Relaxed structures: Ir3Co

Biaxial strain was applied to Ir3Co in the (001) plane. Positive strain is tensile. Indices refer to the conventional cell of the ordered crystal (Cmmm). On the cubic axes of the simpler crystal in which Co and Ir aren't told apart, (001) is of the type {110}. The atoms and the rest of the lattice relaxed, so that the only stress is the imposed one.

Ir3Co (Cmmm), spin-polarized, relaxed in PBEsol (VASP):
{"group": "Cmmm", "cell": {"a": 5.308, "b": 7.488, "c": 2.677}, "sites": [["Co", "2b", 0, 0.5, 0], ["Ir", "2a", 0, 0, 0], ["Ir", "4f", 0.25, 0.25, 0.5]]}

Ir3Co (Cmmm), +0.75% biaxial strain in the (001) plane, spin-polarized, relaxed in PBEsol (VASP):
{"group": "Cmmm", "cell": {"a": 5.347, "b": 7.544, "c": 2.666}, "sites": [["Co", "2b", 0, 0.5, 0], ["Ir", "2a", 0, 0, 0], ["Ir", "4f", 0.25, 0.25, 0.5]]}

Ir3Co (Cmmm), +1.5% biaxial strain in the (001) plane, spin-polarized, relaxed in PBEsol (VASP):
{"group": "Cmmm", "cell": {"a": 5.387, "b": 7.601, "c": 2.656}, "sites": [["Co", "2b", 0, 0.5, 0], ["Ir", "2a", 0, 0, 0], ["Ir", "4f", 0.25, 0.25, 0.5]]}

Ir3Co (Cmmm), +2.25% biaxial strain in the (001) plane, spin-polarized, relaxed in PBEsol (VASP):
{"group": "Cmmm", "cell": {"a": 5.427, "b": 7.657, "c": 2.647}, "sites": [["Co", "2b", 0, 0.5, 0], ["Ir", "2a", 0, 0, 0], ["Ir", "4f", 0.25, 0.25, 0.5]]}

Ir3Co (Cmmm), +2.25% biaxial strain in the (001) plane, other dimensions held, spin-polarized, relaxed in PBEsol (VASP):
{"group": "Cmmm", "cell": {"a": 5.427, "b": 7.657, "c": 2.677}, "sites": [["Co", "2b", 0, 0.5, 0], ["Ir", "2a", 0, 0, 0], ["Ir", "4f", 0.25, 0.25, 0.5]]}
